Relaxed structures: NbPd2Al3

In NbPd2Al3, one Nb atom in 4 was replaced by V, Mn or Hf. All runs used one cell of 24 atoms, in which the atoms and the lattice relaxed.

NbPd2Al3 (P4/mmm), relaxed in r2SCAN:
{"group": "P4/mmm", "cell": {"a": 2.945, "c": 10.384}, "sites": [["Al", "1d", 0.5, 0.5, 0.5], ["Al", "2h", 0.5, 0.5, 0.1902], ["Nb", "1a", 0, 0, 0], ["Pd", "2g", 0, 0, 0.343]]}

NbPd2Al3 (P4/mmm), relaxed in PBEsol:
{"group": "P4/mmm", "cell": {"a": 2.928, "c": 10.382}, "sites": [["Al", "1d", 0.5, 0.5, 0.5], ["Al", "2h", 0.5, 0.5, 0.1891], ["Nb", "1a", 0, 0, 0], ["Pd", "2g", 0, 0, 0.3428]]}

V substituting for Nb in NbPd2Al3 (P4/mmm), 1 in 4, relaxed in r2SCAN:
{"group": "I4/mmm", "cell": {"a": 5.85, "c": 20.799}, "sites": [["Al", "8f", 0.25, 0.25, 0.25], ["Al", "16m", 0.2456, 0.2456, 0.0933], ["Nb", "2b", 0, 0, 0.5], ["Nb", "4c", 0, 0.5, 0], ["Pd", "4e", 0, 0, 0.1745], ["Pd", "4e", 0, 0, 0.33], ["Pd", "8g", 0, 0.5, 0.1692], ["V", "2a", 0, 0, 0]]}

V substituting for Nb in NbPd2Al3 (P4/mmm), 1 in 4, relaxed in PBEsol:
{"group": "I4/mmm", "cell": {"a": 5.818, "c": 20.802}, "sites": [["Al", "8f", 0.25, 0.25, 0.25], ["Al", "16m", 0.2457, 0.2457, 0.0928], ["Nb", "2b", 0, 0, 0.5], ["Nb", "4c", 0, 0.5, 0], ["Pd", "4e", 0, 0, 0.1744], ["Pd", "4e", 0, 0, 0.33], ["Pd", "8g", 0, 0.5, 0.1691], ["V", "2a", 0, 0, 0]]}

Mn substituting for Nb in NbPd2Al3 (P4/mmm), 1 in 4, spin-polarized, relaxed in r2SCAN:
{"group": "I4/mmm", "cell": {"a": 5.91, "c": 20.455}, "sites": [["Al", "8f", 0.25, 0.25, 0.25], ["Al", "16m", 0.2468, 0.2468, 0.093], ["Mn", "2a", 0, 0, 0], ["Nb", "2b", 0, 0, 0.5], ["Nb", "4c", 0, 0.5, 0], ["Pd", "4e", 0, 0, 0.1751], ["Pd", "4e", 0, 0, 0.3275], ["Pd", "8g", 0, 0.5, 0.1676]]}

Mn substituting for Nb in NbPd2Al3 (P4/mmm), 1 in 4, spin-polarized, relaxed in PBEsol:
{"group": "I4/mmm", "cell": {"a": 5.881, "c": 20.321}, "sites": [["Al", "8f", 0.25, 0.25, 0.25], ["Al", "16m", 0.2445, 0.2445, 0.0918], ["Mn", "2a", 0, 0, 0], ["Nb", "2b", 0, 0, 0.5], ["Nb", "4c", 0, 0.5, 0], ["Pd", "4e", 0, 0, 0.1754], ["Pd", "4e", 0, 0, 0.3294], ["Pd", "8g", 0, 0.5, 0.1675]]}

Hf substituting for Nb in NbPd2Al3 (P4/mmm), 1 in 4, relaxed in r2SCAN:
{"group": "I4/mmm", "cell": {"a": 5.941, "c": 20.614}, "sites": [["Al", "8f", 0.25, 0.25, 0.25], ["Al", "16m", 0.2459, 0.2459, 0.4037], ["Hf", "2a", 0, 0, 0], ["Nb", "2b", 0, 0, 0.5], ["Nb", "4c", 0, 0.5, 0], ["Pd", "4e", 0, 0, 0.1705], ["Pd", "4e", 0, 0, 0.3248], ["Pd", "8g", 0, 0.5, 0.1716]]}

Hf substituting for Nb in NbPd2Al3 (P4/mmm), 1 in 4, relaxed in PBEsol:
{"group": "I4/mmm", "cell": {"a": 5.91, "c": 20.588}, "sites": [["Al", "8f", 0.25, 0.25, 0.25], ["Al", "16m", 0.2456, 0.2456, 0.4042], ["Hf", "2a", 0, 0, 0], ["Nb", "2b", 0, 0, 0.5], ["Nb", "4c", 0, 0.5, 0], ["Pd", "4e", 0, 0, 0.1702], ["Pd", "4e", 0, 0, 0.3246], ["Pd", "8g", 0, 0.5, 0.1715]]}
